Relaxed structures: Cd2PCl

One point defect at a time was put into Cd2PCl: Cl-on-P antisite; Cd-on-P antisite; Cl vacancy. The perfect cell has 28 atoms. Its lattice was held, and the atoms relaxed.

A neutral Cl-on-P antisite in Cd2PCl (R3m), 28-atom cell, relaxed in PBEsol:
{"group": "R3", "cell": {"a": 11.332, "c": 20.576}, "sites": [["Cd", "3a", 0, 0, 0.3128], ["Cd", "3a", 0, 0, 0.7545], ["Cd", "9b", 0.0423, 0.2389, 0.4444], ["Cd", "9b", 0.0637, 0.2451, 0.9745], ["Cd", "9b", 0.1366, 0.7155, 0.3078], ["Cd", "9b", 0.1526, 0.7236, 0.7708], ["Cl", "3a", 0, 0, 0.1613], ["Cl", "3a", 0, 0, 0.5961], ["Cl", "9b", 0.0441, 0.4365, 0.5055], ["Cl", "9b", 0.1262, 0.7115, 0.1601], ["P", "9b", 0.0478, 0.2388, 0.3264], ["P", "9b", 0.1534, 0.7287, 0.6523]]}

A neutral Cd-on-P antisite in Cd2PCl (R3m), 28-atom cell, relaxed in PBEsol:
{"group": "R3", "cell": {"a": 11.332, "c": 20.576}, "sites": [["Cd", "3a", 0, 0, 0.311], ["Cd", "3a", 0, 0, 0.5823], ["Cd", "3a", 0, 0, 0.7288], ["Cd", "9b", 0.0383, 0.2313, 0.4488], ["Cd", "9b", 0.0627, 0.2467, 0.9722], ["Cd", "9b", 0.1289, 0.7165, 0.3139], ["Cd", "9b", 0.1595, 0.729, 0.7717], ["Cl", "3a", 0, 0, 0.1645], ["Cl", "9b", 0.0537, 0.2757, 0.8368], ["Cl", "9b", 0.1183, 0.7148, 0.1616], ["P", "9b", 0.0454, 0.2362, 0.3299], ["P", "9b", 0.1559, 0.7267, 0.6529]]}

A neutral Cl vacancy in Cd2PCl (R3m), 28-atom cell, relaxed in PBEsol:
{"group": "R3", "cell": {"a": 11.332, "c": 20.576}, "sites": [["Cd", "3a", 0, 0, 0.0181], ["Cd", "3a", 0, 0, 0.4873], ["Cd", "9b", 0.0436, 0.2365, 0.6856], ["Cd", "9b", 0.0665, 0.2393, 0.1486], ["Cd", "9b", 0.141, 0.7112, 0.0234], ["Cd", "9b", 0.1527, 0.1508, 0.8223], ["Cl", "9b", 0.1266, 0.4599, 0.2118], ["Cl", "9b", 0.1599, 0.7317, 0.8716], ["P", "3a", 0, 0, 0.3679], ["P", "9b", 0.0492, 0.2386, 0.0292], ["P", "9b", 0.1422, 0.711, 0.3748]]}
